Relaxed structures: TiMnFe2Ir2Al2

In TiMnFe2Ir2Al2, every Mn atom was replaced by Cr or Ni. Each began in the structure of TiMnFe2Ir2Al2, and the atoms and the lattice relaxed within its symmetry.

TiMnFe2Ir2Al2 (P-4m2), spin-polarized, relaxed in WC (GPAW):
{"group": "P-4m2", "cell": {"a": 4.162, "c": 5.899}, "sites": [["Al", "1a", 0, 0, 0], ["Al", "1d", 0, 0, 0.5], ["Fe", "2g", 0, 0.5, 0.7436], ["Ir", "2g", 0, 0.5, 0.2533], ["Mn", "1c", 0.5, 0.5, 0.5], ["Ti", "1b", 0.5, 0.5, 0]]}

TiCrFe2Ir2Al2 (P-4m2), spin-polarized, not the ground state, relaxed in WC (GPAW):
{"group": "P-4m2", "cell": {"a": 4.161, "c": 5.91}, "sites": [["Al", "1a", 0, 0, 0], ["Al", "1d", 0, 0, 0.5], ["Cr", "1c", 0.5, 0.5, 0.5], ["Fe", "2g", 0, 0.5, 0.7453], ["Ir", "2g", 0, 0.5, 0.2536], ["Ti", "1b", 0.5, 0.5, 0]]}

TiNiFe2Ir2Al2 (P-4m2), spin-polarized, not the ground state, relaxed in WC (GPAW):
{"group": "P-4m2", "cell": {"a": 4.189, "c": 5.784}, "sites": [["Al", "1a", 0, 0, 0], ["Al", "1d", 0, 0, 0.5], ["Fe", "2g", 0, 0.5, 0.7377], ["Ir", "2g", 0, 0.5, 0.2531], ["Ni", "1c", 0.5, 0.5, 0.5], ["Ti", "1b", 0.5, 0.5, 0]]}
